Relaxed structures: TiMoN2

In TiMoN2, every Ti atom was replaced by Si or Hf. Each began in the structure of TiMoN2, and the atoms and the lattice relaxed within its symmetry.

HfMoN2 (P3m1), held on the lattice of TiMoN2, relaxed in PBE (Quantum ESPRESSO):
{"group": "P3m1", "cell": {"a": 3.092, "c": 5.792}, "sites": [["Hf", "1a", 0, 0, 0.5206], ["Mo", "1c", "2/3", "1/3", 0.029], ["N", "1a", 0, 0, 0.8621], ["N", "1c", "2/3", "1/3", 0.3582]]}
